Relaxed structures: Ni3Ge

A uniaxial stress strained Ni3Ge along [111]. Positive strain is tensile. The atoms and the rest of the lattice relaxed, so that the only stress is the imposed one.

Ni3Ge (Pm-3m), relaxed in r2SCAN-L (VASP):
{"group": "Pm-3m", "cell": {"a": 3.555}, "sites": [["Ge", "1a", 0, 0, 0], ["Ni", "3c", 0, 0.5, 0.5]]}

Ni3Ge (Pm-3m), -0.8% uniaxial strain along [111], relaxed in r2SCAN (our DFT code):
{"group": "R-3m", "cell": {"a": 5.007, "c": 6.07}, "sites": [["Ge", "3a", 0, 0, 0], ["Ni", "9e", 0, 0.5, 0]]}

Ni3Ge (Pm-3m), -0.8% uniaxial strain along [111], relaxed in PBEsol (our DFT code):
{"group": "R-3m", "cell": {"a": 4.996, "c": 6.057}, "sites": [["Ge", "3a", 0, 0, 0], ["Ni", "9e", 0, 0.5, 0]]}

Ni3Ge (Pm-3m), -0.8% uniaxial strain along [111], relaxed in LDA (VASP):
{"group": "R-3m", "cell": {"a": 4.957, "c": 6.009}, "sites": [["Ge", "3a", 0, 0, 0], ["Ni", "9e", 0, 0.5, 0]]}

Ni3Ge (Pm-3m), -0.8% uniaxial strain along [111], relaxed in r2SCAN-L (VASP):
{"group": "R-3m", "cell": {"a": 5.038, "c": 6.108}, "sites": [["Ge", "3a", 0, 0, 0], ["Ni", "9e", 0, 0.5, 0]]}

Ni3Ge (Pm-3m), -0.8% uniaxial strain along [111], relaxed in r2SCAN+rVV10 (our DFT code):
{"group": "R-3m", "cell": {"a": 4.989, "c": 6.049}, "sites": [["Ge", "3a", 0, 0, 0], ["Ni", "9e", 0, 0.5, 0]]}

Ni3Ge (Pm-3m), -0.8% uniaxial strain along [111], relaxed in HSE06 (our DFT code):
{"group": "R-3m", "cell": {"a": 5.002, "c": 6.063}, "sites": [["Ge", "3a", 0, 0, 0], ["Ni", "9e", 0, 0.5, 0]]}

Ni3Ge (Pm-3m), +0.8% uniaxial strain along [111], relaxed in r2SCAN (our DFT code):
{"group": "R-3m", "cell": {"a": 4.986, "c": 6.168}, "sites": [["Ge", "3a", 0, 0, 0], ["Ni", "9e", 0, 0.5, 0]]}

Ni3Ge (Pm-3m), +0.8% uniaxial strain along [111], relaxed in LDA (VASP):
{"group": "R-3m", "cell": {"a": 4.935, "c": 6.106}, "sites": [["Ge", "3a", 0, 0, 0], ["Ni", "9e", 0, 0.5, 0]]}

Ni3Ge (Pm-3m), +0.8% uniaxial strain along [111], relaxed in r2SCAN-L (VASP):
{"group": "R-3m", "cell": {"a": 5.017, "c": 6.206}, "sites": [["Ge", "3a", 0, 0, 0], ["Ni", "9e", 0, 0.5, 0]]}

Ni3Ge (Pm-3m), +0.8% uniaxial strain along [111], relaxed in r2SCAN+rVV10 (our DFT code):
{"group": "R-3m", "cell": {"a": 4.968, "c": 6.146}, "sites": [["Ge", "3a", 0, 0, 0], ["Ni", "9e", 0, 0.5, 0]]}

Ni3Ge (Pm-3m), +0.8% uniaxial strain along [111], relaxed in HSE06 (our DFT code):
{"group": "R-3m", "cell": {"a": 4.98, "c": 6.161}, "sites": [["Ge", "3a", 0, 0, 0], ["Ni", "9e", 0, 0.5, 0]]}

Ni3Ge (Pm-3m), +1.6% uniaxial strain along [111], relaxed in r2SCAN (our DFT code):
{"group": "R-3m", "cell": {"a": 4.976, "c": 6.217}, "sites": [["Ge", "3a", 0, 0, 0], ["Ni", "9e", 0, 0.5, 0]]}

Ni3Ge (Pm-3m), +1.6% uniaxial strain along [111], relaxed in LDA (VASP):
{"group": "R-3m", "cell": {"a": 4.925, "c": 6.154}, "sites": [["Ge", "3a", 0, 0, 0], ["Ni", "9e", 0, 0.5, 0]]}

Ni3Ge (Pm-3m), +1.6% uniaxial strain along [111], relaxed in r2SCAN-L (VASP):
{"group": "R-3m", "cell": {"a": 5.006, "c": 6.255}, "sites": [["Ge", "3a", 0, 0, 0], ["Ni", "9e", 0, 0.5, 0]]}

Ni3Ge (Pm-3m), +1.6% uniaxial strain along [111], relaxed in r2SCAN+rVV10 (our DFT code):
{"group": "R-3m", "cell": {"a": 4.959, "c": 6.195}, "sites": [["Ge", "3a", 0, 0, 0], ["Ni", "9e", 0, 0.5, 0]]}

Ni3Ge (Pm-3m), +1.6% uniaxial strain along [111], relaxed in HSE06 (our DFT code):
{"group": "R-3m", "cell": {"a": 4.97, "c": 6.21}, "sites": [["Ge", "3a", 0, 0, 0], ["Ni", "9e", 0, 0.5, 0]]}

Ni3Ge (Pm-3m), +1.6% uniaxial strain along [111], other dimensions held, relaxed in r2SCAN (our DFT code):
{"group": "R-3m", "cell": {"a": 4.996, "c": 6.217}, "sites": [["Ge", "3a", 0, 0, 0], ["Ni", "9e", 0, 0.5, 0]]}

Ni3Ge (Pm-3m), +1.6% uniaxial strain along [111], other dimensions held, relaxed in PBEsol (our DFT code):
{"group": "R-3m", "cell": {"a": 4.985, "c": 6.203}, "sites": [["Ge", "3a", 0, 0, 0], ["Ni", "9e", 0, 0.5, 0]]}

Ni3Ge (Pm-3m), +1.6% uniaxial strain along [111], other dimensions held, relaxed in LDA (VASP):
{"group": "R-3m", "cell": {"a": 4.946, "c": 6.154}, "sites": [["Ge", "3a", 0, 0, 0], ["Ni", "9e", 0, 0.5, 0]]}

Ni3Ge (Pm-3m), +1.6% uniaxial strain along [111], other dimensions held, relaxed in r2SCAN-L (VASP):
{"group": "R-3m", "cell": {"a": 5.027, "c": 6.255}, "sites": [["Ge", "3a", 0, 0, 0], ["Ni", "9e", 0, 0.5, 0]]}

Ni3Ge (Pm-3m), +1.6% uniaxial strain along [111], other dimensions held, relaxed in r2SCAN+rVV10 (our DFT code):
{"group": "R-3m", "cell": {"a": 4.979, "c": 6.195}, "sites": [["Ge", "3a", 0, 0, 0], ["Ni", "9e", 0, 0.5, 0]]}

Ni3Ge (Pm-3m), +1.6% uniaxial strain along [111], other dimensions held, relaxed in HSE06 (our DFT code):
{"group": "R-3m", "cell": {"a": 4.991, "c": 6.21}, "sites": [["Ge", "3a", 0, 0, 0], ["Ni", "9e", 0, 0.5, 0]]}
